SrNbNi4O8 (P4/m)

The starting structure is that of BaNb5O8 (P4/m), with the Nb on one of its sites replaced by Ni, and Ba replaced by Sr.

VASP relaxed the atoms and the lattice in PBE+U, with PBE PAW potentials (O, Ni_pv, Sr_sv, Nb_pv), a 520 eV cutoff, Gaussian smearing of 0.05 eV, U = 6.2 eV on Ni d and 4×4×6 k-points along the computed cell's own vectors. r2SCAN was run once at that geometry, with no U, from the same starting spins. The spins are collinear and spin–orbit coupling is left out, so no moment has an orbital part. An atom's moment is the part within a sphere round it, so the atoms' moments needn't add up to the cell's. In a test, such moments on V to Ni lay typically 0.2 to 0.4 μB from measured ordered moments. In a test, a search of spin orders like the one below ended with antiparallel spins for three in four known antiferromagnets, and with parallel ones for seven in eight ferromagnets.

Computing times, on virtual CPUs of a shared Intel Xeon server
Method | k-points | Work | Runs | Total CPU time
PBE+U (VASP) | 4×4×6 | 1 cell of 14 atoms, relaxed | 16 | 14 h
r2SCAN (VASP) | 4×4×6 | 1 cell of 14 atoms, fixed geometry | 1 | 30 min
A total includes any relaxation, mostly from another method's geometry, and further runs for band edges, spin states, other properties or references, whose cells and meshes can differ.

In a metal, r2SCAN tends to overstate moments. The PBE+U formation energy is against the pure elements, each relaxed by the same method but with no U on Ni. It includes the fitted corrections of Wang et al. (2021) that the Materials Project uses: −0.687 eV for each O and −2.541 eV for each Ni. In a test on known compounds, such values lay typically 0.05 eV per atom from measured enthalpies, and over 0.18 in one case of ten. It doesn't show whether the crystal is stable against other compounds.

The crystal is tetragonal, P4/m (No. 83), with a = 6.348 Å, c = 4.163 Å. These and the sites are of the conventional cell, and the computed one has 14 atoms.

Element | Site | Position | Spin moment in PBE+U (μB) | Spin moment in r2SCAN (μB)
O | 4j | 0.3078, 0.1098, 0 | −0.15 | 0.02
O | 4k | 0.2208, 0.3685, 1/2 | −0.09 | 0.01
Ni | 4j | 0.1841, 0.3891, 0 | 1.60 | 1.17
Sr | 1b | 0, 0, 1/2 | 0.00 | 0.00
Nb | 1d | 1/2, 1/2, 1/2 | 0.01 | 0.04

Net spin moment of the 14-atom cell: PBE+U gives 5.25 μB, r2SCAN gives 4.83 μB
Formation energy: PBE+U gives −1.423 eV/atom
Volume: PBE+U gives 11.98 Å³ per atom

In PBE+U the state given has parallel spins, and no gap or one of under 0.1 eV. Its spins started with sizes of 3 μB on Ni and 0.6 μB on Nb. The crystal was first relaxed from a start with parallel spins, and two other patterns of signs were then tried at that geometry. The first state is the one given. The nearest other had antiparallel spins that cancel, and lay 22 meV per atom of Ni above it. An order that wasn't tried may lie lower. The relaxation kept the symmetry of the atoms and their starting spins. Any distortions of under 0.02 Å were then averaged out.